Relaxed structures: MgYGaSn

In MgYGaSn, every Mg atom was replaced by Al, Zn or Ag. Each began in the structure of MgYGaSn, and the atoms and the lattice relaxed within its symmetry.

MgYGaSn (Pmmm), relaxed in PBEsol (our DFT code):
{"group": "Pmmm", "cell": {"a": 4.255, "b": 4.474, "c": 4.576}, "sites": [["Ga", "1f", 0.5, 0.5, 0], ["Mg", "1g", 0, 0.5, 0.5], ["Sn", "1d", 0.5, 0, 0.5], ["Y", "1a", 0, 0, 0]]}

MgYGaSn (Pmmm), relaxed in r2SCAN+rVV10 (our DFT code):
{"group": "Pmmm", "cell": {"a": 4.274, "b": 4.495, "c": 4.608}, "sites": [["Ga", "1f", 0.5, 0.5, 0], ["Mg", "1g", 0, 0.5, 0.5], ["Sn", "1d", 0.5, 0, 0.5], ["Y", "1a", 0, 0, 0]]}

MgYGaSn (Pmmm), relaxed in LDA (SIESTA):
{"group": "Pmmm", "cell": {"a": 4.216, "b": 4.443, "c": 4.537}, "sites": [["Ga", "1f", 0.5, 0.5, 0], ["Mg", "1g", 0, 0.5, 0.5], ["Sn", "1d", 0.5, 0, 0.5], ["Y", "1a", 0, 0, 0]]}

AlYGaSn (Pmmm), unstable to distortion according to a learned potential, relaxed in PBEsol (our DFT code):
{"group": "Pmmm", "cell": {"a": 4.225, "b": 4.244, "c": 4.656}, "sites": [["Al", "1d", 0.5, 0, 0.5], ["Ga", "1f", 0.5, 0.5, 0], ["Sn", "1g", 0, 0.5, 0.5], ["Y", "1a", 0, 0, 0]]}

AlYGaSn (Pmmm), unstable to distortion according to a learned potential, relaxed in r2SCAN+rVV10 (our DFT code):
{"group": "Pmmm", "cell": {"a": 4.24, "b": 4.258, "c": 4.698}, "sites": [["Al", "1d", 0.5, 0, 0.5], ["Ga", "1f", 0.5, 0.5, 0], ["Sn", "1g", 0, 0.5, 0.5], ["Y", "1a", 0, 0, 0]]}

AlYGaSn (Pmmm), unstable to distortion according to a learned potential, relaxed in LDA (SIESTA):
{"group": "Pmmm", "cell": {"a": 4.195, "b": 4.21, "c": 4.627}, "sites": [["Al", "1d", 0.5, 0, 0.5], ["Ga", "1f", 0.5, 0.5, 0], ["Sn", "1g", 0, 0.5, 0.5], ["Y", "1a", 0, 0, 0]]}

ZnYGaSn (Pmmm), unstable to distortion according to a learned potential, relaxed in PBEsol (our DFT code):
{"group": "Pmmm", "cell": {"a": 4.257, "b": 4.282, "c": 4.437}, "sites": [["Ga", "1f", 0.5, 0.5, 0], ["Sn", "1g", 0, 0.5, 0.5], ["Y", "1a", 0, 0, 0], ["Zn", "1d", 0.5, 0, 0.5]]}

ZnYGaSn (Pmmm), unstable to distortion according to a learned potential, relaxed in r2SCAN+rVV10 (our DFT code):
{"group": "Pmmm", "cell": {"a": 4.272, "b": 4.311, "c": 4.459}, "sites": [["Ga", "1f", 0.5, 0.5, 0], ["Sn", "1g", 0, 0.5, 0.5], ["Y", "1a", 0, 0, 0], ["Zn", "1d", 0.5, 0, 0.5]]}

ZnYGaSn (Pmmm), unstable to distortion according to a learned potential, relaxed in LDA (SIESTA):
{"group": "Pmmm", "cell": {"a": 4.206, "b": 4.236, "c": 4.384}, "sites": [["Ga", "1f", 0.5, 0.5, 0], ["Sn", "1g", 0, 0.5, 0.5], ["Y", "1a", 0, 0, 0], ["Zn", "1d", 0.5, 0, 0.5]]}

AgYGaSn (Pmmm), relaxed in PBEsol (our DFT code):
{"group": "Pmmm", "cell": {"a": 4.271, "b": 4.365, "c": 4.453}, "sites": [["Ag", "1g", 0, 0.5, 0.5], ["Ga", "1f", 0.5, 0.5, 0], ["Sn", "1d", 0.5, 0, 0.5], ["Y", "1a", 0, 0, 0]]}

AgYGaSn (Pmmm), relaxed in r2SCAN+rVV10 (our DFT code):
{"group": "Pmmm", "cell": {"a": 4.306, "b": 4.391, "c": 4.473}, "sites": [["Ag", "1g", 0, 0.5, 0.5], ["Ga", "1f", 0.5, 0.5, 0], ["Sn", "1d", 0.5, 0, 0.5], ["Y", "1a", 0, 0, 0]]}

AgYGaSn (Pmmm), relaxed in LDA (SIESTA):
{"group": "Pmmm", "cell": {"a": 4.229, "b": 4.326, "c": 4.413}, "sites": [["Ag", "1g", 0, 0.5, 0.5], ["Ga", "1f", 0.5, 0.5, 0], ["Sn", "1d", 0.5, 0, 0.5], ["Y", "1a", 0, 0, 0]]}

AgYGaSn (Pmmm), held on the lattice of MgYGaSn, relaxed in r2SCAN (our DFT code):
{"group": "Pmmm", "cell": {"a": 4.286, "b": 4.513, "c": 4.633}, "sites": [["Ag", "1g", 0, 0.5, 0.5], ["Ga", "1f", 0.5, 0.5, 0], ["Sn", "1d", 0.5, 0, 0.5], ["Y", "1a", 0, 0, 0]]}

AgYGaSn (Pmmm), held on the lattice of MgYGaSn, relaxed in PBEsol (our DFT code):
{"group": "Pmmm", "cell": {"a": 4.255, "b": 4.474, "c": 4.576}, "sites": [["Ag", "1g", 0, 0.5, 0.5], ["Ga", "1f", 0.5, 0.5, 0], ["Sn", "1d", 0.5, 0, 0.5], ["Y", "1a", 0, 0, 0]]}

AgYGaSn (Pmmm), held on the lattice of MgYGaSn, relaxed in r2SCAN+rVV10 (our DFT code):
{"group": "Pmmm", "cell": {"a": 4.274, "b": 4.495, "c": 4.608}, "sites": [["Ag", "1g", 0, 0.5, 0.5], ["Ga", "1f", 0.5, 0.5, 0], ["Sn", "1d", 0.5, 0, 0.5], ["Y", "1a", 0, 0, 0]]}

AgYGaSn (Pmmm), held on the lattice of MgYGaSn, relaxed in LDA (SIESTA):
{"group": "Pmmm", "cell": {"a": 4.216, "b": 4.443, "c": 4.537}, "sites": [["Ag", "1g", 0, 0.5, 0.5], ["Ga", "1f", 0.5, 0.5, 0], ["Sn", "1d", 0.5, 0, 0.5], ["Y", "1a", 0, 0, 0]]}
